Computed properties of HfGaS (P4/nmm)

The starting structure is a calculated one from the Alexandria database (agm001033029).

How was it computed?
Our DFT code relaxed the cell in r2SCAN, with our DFT code's soft PAW datasets, plane waves to 500 eV, Gaussian smearing of 0.1 eV. A copy was also relaxed with PBEsol (our DFT code).

Computing times, on virtual CPUs of a shared AMD EPYC server
Method | k-points | One run
r2SCAN (our DFT code) | 10×10×5 | 46 s on 1 CPU
PBEsol (our DFT code) | 10×10×5 | 26 s on 1 CPU
r2SCAN-L (VASP) | 10×10×5 | not given
r2SCAN+rVV10 (VASP) | 10×10×5 | not given
HSE06 (our DFT code) | 8×8×4 | 48 s on 4 CPUs
HSEsol+SOC (our DFT code) | 8×8×4 | 1.9 min on 12 CPUs
One run is the wall time to compute the 6-atom cell from scratch, at fixed geometry with those k-points, plus any analysis of its bands, orbitals and charges, which differs between methods.

The formation energy's elemental references include the S8 molecule. The plasma energy is the unscreened one, from the bands' slopes on the Fermi surface, which was sampled on a fine grid of its own, and not on the k-mesh. It is not the plasmon's energy, which is shifted by transitions between bands. Among metals that have been measured, Drude fits to optical data mostly come within 10% of such values for simple and noble metals. They are up to about 40% lower for transition metals and their compounds, and lower still for strongly correlated ones. The mean over directions is a root mean square, and can be far from the value in any one direction: here the values in the basal plane and along c differ by a factor of up to 4.4. Spin-orbit coupling can matter with Hf: in tests on metals with 5d elements, it lowered the plasma energy by 5% typically and 17% at most. The resistivity is only the part that phonons cause in a perfect, ordered crystal, by the Boltzmann equation with harmonic phonons and no thermal expansion. In tests, half of 74 compounds measured 1.1 to 2 times r2SCAN's value, or 1.2 to 2.1 times PBEsol's, in part from their defects. A quarter measured more, carbides often several times as much, and a few about a third less than was computed. Spin-orbit coupling is left out, and can matter with Hf: in tests with Ta, W, Re, Ir and Pt, leaving it out put the resistivity 4 to 36% low. The mean over directions is the inverse of the mean conductivity, and is near a polycrystal's value.

Where are the atoms?
The crystal is tetragonal (P4/nmm). Its primitive cell in JSON:
{"lattice_angstrom": [[3.5599, 0.0, 0.0], [0.0, 3.5599, 0.0], [0.0, 0.0, 8.2301]], "species": ["S", "S", "Ga", "Ga", "Hf", "Hf"], "fractional": [[0.5, 0.0, 0.6171], [0.0, 0.5, 0.3829], [0.0, 0.0, 0.0], [0.5, 0.5, 0.0], [0.5, 0.0, 0.2826], [0.0, 0.5, 0.7174]]}

What does the calculation predict?
Property | r2SCAN | PBEsol
Formation energy (eV/atom) | −1.148 | −1.096
Volume per atom (Å³) | 17.38 | 16.94
Resistivity from phonons at 300 K (mean over directions), in μΩ cm | 23.4 | 23.1
Drude plasma energy (mean over directions), in eV | 4.89 | 4.83

It has no band gap in r2SCAN, and the states at the Fermi level are mainly Hf d and Ga p. It has none in HSE06 or HSEsol+SOC either.

What is known of its stability?
At 0 K, r2SCAN finds no imaginary vibration in a supercell of 192 atoms.